Relaxed structures: TiN

One point defect at a time was put into strained TiN: N vacancy; Ti vacancy. The perfect cell has 32 atoms. Its lattice was held, and the atoms relaxed.

TiN (I4/mmm), under +3% of biaxial strain in the (001) plane, relaxed in PBE (VASP):
{"group": "I4/mmm", "cell": {"a": 3.093, "c": 4.199}, "sites": [["N", "2a", 0, 0, 0], ["Ti", "2b", 0, 0, 0.5]]}

A neutral N vacancy in TiN (I4/mmm), under +3% of biaxial strain in the (001) plane, 32-atom cell, relaxed in PBE (VASP):
{"group": "I4/mmm", "cell": {"a": 8.75, "c": 8.397}, "sites": [["N", "2b", 0, 0, 0.5], ["N", "4c", 0, 0.5, 0], ["N", "8h", 0.2492, 0.2492, 0], ["N", "16n", 0, 0.2479, 0.2481], ["Ti", "4d", 0, 0.5, 0.25], ["Ti", "4e", 0, 0, 0.2601], ["Ti", "8f", 0.25, 0.25, 0.25], ["Ti", "8i", 0, 0.2653, 0], ["Ti", "8j", 0, 0.2499, 0.5]]}

A neutral Ti vacancy in TiN (I4/mmm), under +3% of biaxial strain in the (001) plane, 32-atom cell, relaxed in PBE (VASP):
{"group": "I4/mmm", "cell": {"a": 8.75, "c": 8.397}, "sites": [["N", "4d", 0, 0.5, 0.25], ["N", "4e", 0, 0, 0.2531], ["N", "8f", 0.25, 0.25, 0.25], ["N", "8i", 0, 0.2586, 0], ["N", "8j", 0, 0.2496, 0.5], ["Ti", "2b", 0, 0, 0.5], ["Ti", "4c", 0, 0.5, 0], ["Ti", "8h", 0.2446, 0.2446, 0], ["Ti", "16n", 0, 0.2429, 0.2457]]}
